Relaxed structures: MgSc2Zr

In MgSc2Zr, every Zr atom was replaced by Ti, Ru or Hf. Each began in the structure of MgSc2Zr, and the atoms and the lattice relaxed within its symmetry.

MgSc2Zr (P4/mmm), relaxed in LDA (VASP):
{"group": "P4/mmm", "cell": {"a": 3.18, "c": 8.681}, "sites": [["Mg", "1c", 0.5, 0.5, 0], ["Sc", "2g", 0, 0, 0.2562], ["Zr", "1d", 0.5, 0.5, 0.5]]}

MgSc2Zr (P4/mmm), relaxed in vdW-DF3-opt2 (Quantum ESPRESSO):
{"group": "P4/mmm", "cell": {"a": 3.231, "c": 8.807}, "sites": [["Mg", "1c", 0.5, 0.5, 0], ["Sc", "2g", 0, 0, 0.2553], ["Zr", "1d", 0.5, 0.5, 0.5]]}

MgSc2Zr (P4/mmm), relaxed in SCAN (VASP):
{"group": "P4/mmm", "cell": {"a": 3.275, "c": 8.794}, "sites": [["Mg", "1c", 0.5, 0.5, 0], ["Sc", "2g", 0, 0, 0.2541], ["Zr", "1d", 0.5, 0.5, 0.5]]}

MgSc2Ti (P4/mmm), unstable to distortion according to a learned potential, relaxed in PBEsol (our DFT code):
{"group": "P4/mmm", "cell": {"a": 3.156, "c": 8.551}, "sites": [["Mg", "1c", 0.5, 0.5, 0], ["Sc", "2g", 0, 0, 0.2703], ["Ti", "1d", 0.5, 0.5, 0.5]]}

MgSc2Ti (P4/mmm), unstable to distortion according to a learned potential, relaxed in LDA (VASP):
{"group": "P4/mmm", "cell": {"a": 3.104, "c": 8.471}, "sites": [["Mg", "1c", 0.5, 0.5, 0], ["Sc", "2g", 0, 0, 0.2706], ["Ti", "1d", 0.5, 0.5, 0.5]]}

MgSc2Ti (P4/mmm), unstable to distortion according to a learned potential, relaxed in vdW-DF3-opt2 (Quantum ESPRESSO):
{"group": "P4/mmm", "cell": {"a": 3.162, "c": 8.567}, "sites": [["Mg", "1c", 0.5, 0.5, 0], ["Sc", "2g", 0, 0, 0.2697], ["Ti", "1d", 0.5, 0.5, 0.5]]}

MgSc2Ti (P4/mmm), unstable to distortion according to a learned potential, relaxed in SCAN (VASP):
{"group": "P4/mmm", "cell": {"a": 3.192, "c": 8.598}, "sites": [["Mg", "1c", 0.5, 0.5, 0], ["Sc", "2g", 0, 0, 0.2674], ["Ti", "1d", 0.5, 0.5, 0.5]]}

MgSc2Ti (P4/mmm), unstable to distortion according to a learned potential, relaxed in HSE06 (our DFT code):
{"group": "P4/mmm", "cell": {"a": 3.22, "c": 8.556}, "sites": [["Mg", "1c", 0.5, 0.5, 0], ["Sc", "2g", 0, 0, 0.2693], ["Ti", "1d", 0.5, 0.5, 0.5]]}

MgSc2Ru (P4/mmm), relaxed in r2SCAN (our DFT code):
{"group": "P4/mmm", "cell": {"a": 3.252, "c": 7.633}, "sites": [["Mg", "1c", 0.5, 0.5, 0], ["Ru", "1d", 0.5, 0.5, 0.5], ["Sc", "2g", 0, 0, 0.3018]]}

MgSc2Ru (P4/mmm), relaxed in PBEsol (our DFT code):
{"group": "P4/mmm", "cell": {"a": 3.215, "c": 7.615}, "sites": [["Mg", "1c", 0.5, 0.5, 0], ["Ru", "1d", 0.5, 0.5, 0.5], ["Sc", "2g", 0, 0, 0.302]]}

MgSc2Ru (P4/mmm), relaxed in LDA (VASP):
{"group": "P4/mmm", "cell": {"a": 3.186, "c": 7.505}, "sites": [["Mg", "1c", 0.5, 0.5, 0], ["Ru", "1d", 0.5, 0.5, 0.5], ["Sc", "2g", 0, 0, 0.3007]]}

MgSc2Ru (P4/mmm), relaxed in SCAN (VASP):
{"group": "P4/mmm", "cell": {"a": 3.249, "c": 7.575}, "sites": [["Mg", "1c", 0.5, 0.5, 0], ["Ru", "1d", 0.5, 0.5, 0.5], ["Sc", "2g", 0, 0, 0.3009]]}

MgSc2Ru (P4/mmm), relaxed in HSE06 (our DFT code):
{"group": "P4/mmm", "cell": {"a": 3.232, "c": 7.788}, "sites": [["Mg", "1c", 0.5, 0.5, 0], ["Ru", "1d", 0.5, 0.5, 0.5], ["Sc", "2g", 0, 0, 0.3059]]}

MgSc2Hf (P4/mmm), relaxed in LDA (VASP):
{"group": "P4/mmm", "cell": {"a": 3.155, "c": 8.708}, "sites": [["Hf", "1d", 0.5, 0.5, 0.5], ["Mg", "1c", 0.5, 0.5, 0], ["Sc", "2g", 0, 0, 0.2591]]}

MgSc2Hf (P4/mmm), relaxed in vdW-DF3-opt2 (Quantum ESPRESSO):
{"group": "P4/mmm", "cell": {"a": 3.202, "c": 8.848}, "sites": [["Hf", "1d", 0.5, 0.5, 0.5], ["Mg", "1c", 0.5, 0.5, 0], ["Sc", "2g", 0, 0, 0.2582]]}

MgSc2Hf (P4/mmm), relaxed in SCAN (VASP):
{"group": "P4/mmm", "cell": {"a": 3.22, "c": 8.885}, "sites": [["Hf", "1d", 0.5, 0.5, 0.5], ["Mg", "1c", 0.5, 0.5, 0], ["Sc", "2g", 0, 0, 0.2577]]}

MgSc2Ru (P4/mmm), held on the lattice of MgSc2Zr, relaxed in r2SCAN (our DFT code):
{"group": "P4/mmm", "cell": {"a": 3.278, "c": 8.853}, "sites": [["Mg", "1c", 0.5, 0.5, 0], ["Ru", "1d", 0.5, 0.5, 0.5], ["Sc", "2g", 0, 0, 0.3252]]}

MgSc2Ru (P4/mmm), held on the lattice of MgSc2Zr, relaxed in PBEsol (our DFT code):
{"group": "P4/mmm", "cell": {"a": 3.223, "c": 8.798}, "sites": [["Mg", "1c", 0.5, 0.5, 0], ["Ru", "1d", 0.5, 0.5, 0.5], ["Sc", "2g", 0, 0, 0.3243]]}

MgSc2Ru (P4/mmm), held on the lattice of MgSc2Zr, relaxed in LDA (VASP):
{"group": "P4/mmm", "cell": {"a": 3.18, "c": 8.68}, "sites": [["Mg", "1c", 0.5, 0.5, 0], ["Ru", "1d", 0.5, 0.5, 0.5], ["Sc", "2g", 0, 0, 0.3229]]}

MgSc2Ru (P4/mmm), held on the lattice of MgSc2Zr, relaxed in vdW-DF3-opt2 (Quantum ESPRESSO):
{"group": "P4/mmm", "cell": {"a": 3.231, "c": 8.808}, "sites": [["Mg", "1c", 0.5, 0.5, 0], ["Ru", "1d", 0.5, 0.5, 0.5], ["Sc", "2g", 0, 0, 0.3235]]}

MgSc2Ru (P4/mmm), held on the lattice of MgSc2Zr, relaxed in SCAN (VASP):
{"group": "P4/mmm", "cell": {"a": 3.275, "c": 8.799}, "sites": [["Mg", "1c", 0.5, 0.5, 0], ["Ru", "1d", 0.5, 0.5, 0.5], ["Sc", "2g", 0, 0, 0.3246]]}

MgSc2Ru (P4/mmm), held on the lattice of MgSc2Zr, relaxed in HSE06 (our DFT code):
{"group": "P4/mmm", "cell": {"a": 3.289, "c": 8.846}, "sites": [["Mg", "1c", 0.5, 0.5, 0], ["Ru", "1d", 0.5, 0.5, 0.5], ["Sc", "2g", 0, 0, 0.3263]]}
